Relaxed structures from a DFT study of Ga on Mg's site in MgO (Fm-3m)

They can include metastable forms and reference structures, such as a clean host or a free molecule. Learned potentials proposed many of the starting structures, and made any amorphous part.

A periodic cell (GaMg38O39, charge -1), relaxed in DD-RSH-CAM:
78
Lattice="-6.306 4.204 6.306 -6.306 -6.306 4.204 6.306 4.204 6.306" pbc="T T T"
O -2.112 -2.101 2.096
Mg -2.113 0.002 2.097
O -0.008 0 2.302
Mg -4.209 -4.205 4.196
O -4.192 -2.086 4.192
Mg -2.112 -2.094 4.197
Mg -4.21 0.001 4.209
O -2.13 0.006 4.217
O -4.211 2.102 4.203
Mg -2.104 2.1 4.207
O -0.008 2.125 4.218
Mg 2.088 2.1 4.206
Mg -0.008 0.01 4.25
Mg -6.314 -4.206 6.298
O -4.21 -4.208 6.299
O -6.314 -2.093 6.313
Mg -4.21 -2.107 6.292
O -2.129 -2.112 6.284
Mg -6.314 -0.053 6.314
O -4.193 -0.019 6.309
Mg -2.113 -0.012 6.304
O -0.008 0.008 6.29
O -6.314 1.894 6.306
Mg -4.208 2.1 6.306
O -2.089 2.078 6.308
Mg -0.008 2.091 6.305
O 2.073 2.078 6.307
Mg 2.039 4.202 6.301
O 3.987 4.202 6.302
O -8.395 -2.11 8.381
Mg -6.314 -2.107 8.395
O -4.232 -2.11 8.382
Mg -2.113 -2.108 8.404
Mg -8.409 -0.009 8.404
O -6.313 -0.02 8.428
Mg -4.217 -0.009 8.403
O -2.11 -0.005 8.405
Mg -0.007 -0.005 8.404
Mg -6.315 2.103 8.403
O -4.212 2.103 8.402
Mg -2.105 2.107 8.404
O -0.009 2.118 8.379
Mg 2.087 2.107 8.404
Mg -4.208 4.206 8.403
O -2.089 4.208 8.425
Mg -0.007 4.206 8.412
O 2.074 4.208 8.425
O -10.309 -2.104 10.506
Mg -8.361 -2.104 10.506
O -6.314 -2.104 10.506
Ga -0.008 -2.104 10.506
O -8.396 0.02 10.5
Mg -6.314 0.007 10.502
O -4.233 0.02 10.499
Mg -2.114 -0.002 10.501
O -0.008 0.204 10.502
O -6.313 2.09 10.517
Mg -4.208 2.11 10.503
O -2.128 2.118 10.498
Mg -0.007 2.152 10.494
O -4.193 4.21 10.523
Mg -2.113 4.205 10.515
O -0.008 4.192 10.495
O -2.111 6.306 10.509
Mg -0.008 6.304 10.509
Mg -8.41 -0.002 12.601
O -6.314 -0.026 12.589
Mg -4.218 -0.002 12.6
O -2.111 -0.004 12.605
Mg -6.314 2.088 12.556
O -4.193 2.092 12.59
Mg -2.113 2.097 12.598
Mg -4.21 4.193 12.61
O -2.129 4.185 12.615
Mg -2.113 6.304 12.612
O -6.314 2.098 14.505
Mg -4.208 2.096 14.709
O -4.21 4.199 14.711

A periodic cell (GaMg38O39, net moment 1 μB), relaxed in DD-RSH-CAM:
78
Lattice="-6.306 4.204 6.306 -6.306 -6.306 4.204 6.306 4.204 6.306" pbc="T T T"
O -2.1 -2.102 2.095
Mg -2.114 -0.001 2.108
O 0.001 -0.003 2.166
Mg -4.189 -4.196 4.197
O -4.196 -2.1 4.195
Mg -2.101 -2.101 4.199
Mg -4.202 -0.003 4.202
O -2.107 0 4.203
Mg 0.002 0.002 4.221
O -4.204 2.101 4.201
Mg -2.098 2.1 4.202
O 0.001 2.108 4.204
Mg 2.1 2.099 4.201
Mg -6.304 -4.195 6.312
O -4.203 -4.208 6.298
O -6.305 -2.102 6.304
Mg -4.202 -2.104 6.297
O -2.107 -2.107 6.295
Mg -6.305 -0.027 6.305
O -4.196 -0.008 6.303
Mg -2.101 -0.006 6.299
O 0.001 0 6.297
O -6.305 2.025 6.301
Mg -4.19 2.089 6.302
O -2.093 2.092 6.303
Mg 0.002 2.098 6.3
O 2.097 2.093 6.302
Mg -2.076 4.201 6.3
O -8.399 -2.107 8.395
Mg -6.304 -2.104 8.401
O -4.209 -2.107 8.396
Mg -2.113 -2.106 8.39
Mg -8.404 -0.006 8.402
O -6.304 -0.008 8.411
Mg -4.205 -0.006 8.402
O -2.1 -0.005 8.403
Mg 0.002 0.008 8.391
Mg -6.305 2.088 8.413
O -4.204 2.102 8.401
Mg -2.098 2.102 8.402
O 0.001 2.104 8.394
Mg 2.1 2.102 8.402
Mg -4.189 4.203 8.413
O -2.093 4.204 8.41
Mg 0.002 4.2 8.404
O 2.097 4.203 8.409
O -10.435 -2.104 10.505
O -6.304 -2.105 10.504
Mg -4.227 -2.105 10.505
O -2.171 -2.105 10.505
O -8.399 0.004 10.502
Mg -6.304 -0.002 10.505
O -4.209 0.004 10.502
Mg -2.114 0.009 10.503
O 0.001 0.069 10.504
O -6.304 2.097 10.507
Mg -4.202 2.103 10.505
O -2.106 2.104 10.502
Mg 0.002 2.123 10.5
O -4.196 4.204 10.509
Mg -2.101 4.2 10.508
O 0.002 4.199 10.501
O -2.1 6.304 10.507
Mg 0.001 6.293 10.494
Mg -8.403 -0.003 12.603
O -6.304 -0.011 12.601
Mg -4.205 -0.003 12.604
O -2.1 -0.003 12.604
Mg -6.305 2.095 12.583
O -4.196 2.097 12.601
Mg -2.101 2.1 12.603
Mg -4.202 4.197 12.606
O -2.107 4.196 12.609
Mg -2.113 6.291 12.608
O -6.305 2.1 14.636
Mg -4.19 2.098 14.698
O -4.203 4.199 14.71
Ga -6.307 2.101 16.812
